Relaxed structures: HfTi2Si3C6

Films of HfTi2Si3C6 with (010) faces were cut to different thicknesses. Each has the bulk's composition, and bare surfaces. Indices refer to the conventional cell of the ordered crystal (Cm). On the hexagonal axes of the simpler crystal in which Ti and Hf aren't told apart, (010) is of the type {11-20}. The in-plane lattice was held at the bulk's, and all atoms relaxed.

The (010) surface of HfTi2Si3C6 (Cm), 4.8 Å film, relaxed in PBE (GPAW):
12
Lattice="5.762 -0.0002 0 -1.809 5.3012 0 0 0 16.4047" pbc="T T F"
Ti 4.847 0.633 6.507
C -0.764 2.627 6.475
C 1.181 5.248 6.739
Si 0.796 3.449 6.885
C 0.097 0.114 8.202
Si 1.952 0.642 8.202
C 1.818 2.54 8.202
Hf 3.861 3.27 8.202
Si 0.796 3.449 9.519
C 1.181 5.248 9.666
Ti 4.847 0.633 9.898
C -0.764 2.627 9.93

The (010) surface of HfTi2Si3C6 (Cm), 9.7 Å film, relaxed in PBE (GPAW):
24
Lattice="5.762 -0.0002 0 -1.809 5.3012 0 0 0 21.248" pbc="T T F"
C -0.671 2.659 6.43
Ti 4.893 0.671 6.456
C 1.27 5.282 6.885
Si 0.849 3.475 6.989
C 0.127 0.109 8.092
Hf 3.868 3.28 8.09
Si 1.932 0.662 8.25
C 1.822 2.575 8.288
Ti 4.758 0.616 9.743
C 0.926 5.236 9.847
C -0.864 2.625 9.89
Si 0.942 3.291 9.876
Si 1.846 0.641 11.372
C 1.83 2.586 11.401
C -1.769 5.275 11.358
Ti 3.853 3.267 11.505
Si 1.027 3.313 12.998
C 0.917 5.225 12.96
Hf 4.772 0.629 13.158
C -0.778 2.759 13.156
Si 1.754 0.824 14.259
C 2.174 2.632 14.363
C 0.233 0.008 14.818
Ti 3.988 3.321 14.792

The (010) surface of HfTi2Si3C6 (Cm), 14.5 Å film, relaxed in PBE (GPAW):
36
Lattice="5.762 -0.0002 0 -1.809 5.3012 0 0 0 26.0914" pbc="T T F"
Ti 5.005 0.705 6.448
C -0.519 2.687 6.411
C 3.205 0.042 6.977
Si 0.956 3.528 7.041
Hf 3.931 3.291 8.018
C 0.237 0.112 8.056
Si 1.999 0.697 8.316
C 1.891 2.615 8.368
Ti 4.758 0.607 9.655
C -0.841 2.611 9.813
Si 0.942 3.304 9.929
C 0.929 5.254 9.928
C 3.942 5.259 11.286
Si 1.794 0.619 11.447
Ti 3.781 3.256 11.37
C 1.767 2.574 11.491
Hf 4.668 0.592 13.046
C 4.781 2.734 13.046
Si 0.864 3.276 13.046
C 0.775 5.216 13.046
Si 1.794 0.619 14.644
C 1.767 2.574 14.6
Ti 3.781 3.256 14.721
C 3.942 5.259 14.806
Si 0.942 3.304 16.162
C 0.929 5.254 16.163
C -0.841 2.611 16.278
Ti 4.758 0.607 16.437
C 1.891 2.615 17.723
Si 1.999 0.697 17.775
C 0.237 0.112 18.035
Hf 3.931 3.291 18.073
C 3.205 0.042 19.114
Si 0.956 3.528 19.051
Ti 5.005 0.705 19.644
C -0.519 2.687 19.681
